Relaxed structures: LuYAl2O6

In LuYAl2O6, every Al atom was replaced by Sc, Ga or In. Each began in the structure of LuYAl2O6, and the atoms and the lattice relaxed within its symmetry.

LuYAl2O6 (Imm2), relaxed in r2SCAN+D3(BJ):
{"group": "Imm2", "cell": {"a": 5.17, "b": 7.381, "c": 5.2}, "sites": [["Al", "4d", 0, 0.2497, 0.5001], ["Lu", "2b", 0, 0.5, 0.0192], ["O", "2a", 0, 0, 0.4107], ["O", "2b", 0, 0.5, 0.598], ["O", "8e", 0.2467, 0.3017, 0.2461], ["Y", "2a", 0, 0, 0.9875]]}

LuYSc2O6 (Imm2), unstable to distortion according to a learned potential, relaxed in PBEsol:
{"group": "Imm2", "cell": {"a": 5.567, "b": 8.059, "c": 5.441}, "sites": [["Lu", "2b", 0, 0.5, 0.0416], ["O", "2a", 0, 0, 0.364], ["O", "2b", 0, 0.5, 0.6449], ["O", "8e", 0.2468, 0.3306, 0.2461], ["Sc", "4d", 0, 0.2496, 0.5002], ["Y", "2a", 0, 0, 0.9646]]}

LuYGa2O6 (Imm2), relaxed in PBEsol:
{"group": "Imm2", "cell": {"a": 5.317, "b": 7.72, "c": 5.313}, "sites": [["Ga", "4d", 0, 0.2497, 0.5003], ["Lu", "2b", 0, 0.5, 0.0289], ["O", "2a", 0, 0, 0.3885], ["O", "2b", 0, 0.5, 0.6199], ["O", "8e", 0.2466, 0.3169, 0.2462], ["Y", "2a", 0, 0, 0.9772]]}

LuYIn2O6 (Imm2), unstable to distortion according to a learned potential, relaxed in PBEsol:
{"group": "Imm2", "cell": {"a": 5.695, "b": 8.439, "c": 5.475}, "sites": [["In", "4d", 0, 0.2499, 0.5005], ["Lu", "2b", 0, 0.5, 0.0468], ["O", "2a", 0, 0, 0.3512], ["O", "2b", 0, 0.5, 0.6571], ["O", "8e", 0.2465, 0.3392, 0.2464], ["Y", "2a", 0, 0, 0.9583]]}

LuYIn2O6 (Imm2), unstable to distortion according to a learned potential, relaxed in r2SCAN+D3(BJ):
{"group": "Imm2", "cell": {"a": 5.693, "b": 8.391, "c": 5.486}, "sites": [["In", "4d", 0, 0.2499, 0.5005], ["Lu", "2b", 0, 0.5, 0.0457], ["O", "2a", 0, 0, 0.3531], ["O", "2b", 0, 0.5, 0.656], ["O", "8e", 0.2462, 0.3375, 0.246], ["Y", "2a", 0, 0, 0.9601]]}

LuYGa2O6 (Imm2), held on the lattice of LuYAl2O6, relaxed in r2SCAN:
{"group": "Imm2", "cell": {"a": 5.187, "b": 7.412, "c": 5.212}, "sites": [["Ga", "4d", 0, 0.2501, 0.5004], ["Lu", "2b", 0, 0.5, 0.0228], ["O", "2a", 0, 0, 0.3953], ["O", "2b", 0, 0.5, 0.6138], ["O", "8e", 0.2464, 0.3117, 0.246], ["Y", "2a", 0, 0, 0.9834]]}

LuYGa2O6 (Imm2), held on the lattice of LuYAl2O6, relaxed in PBEsol:
{"group": "Imm2", "cell": {"a": 5.18, "b": 7.409, "c": 5.208}, "sites": [["Ga", "4d", 0, 0.2501, 0.5004], ["Lu", "2b", 0, 0.5, 0.0236], ["O", "2a", 0, 0, 0.393], ["O", "2b", 0, 0.5, 0.6155], ["O", "8e", 0.2466, 0.3134, 0.2463], ["Y", "2a", 0, 0, 0.982]]}
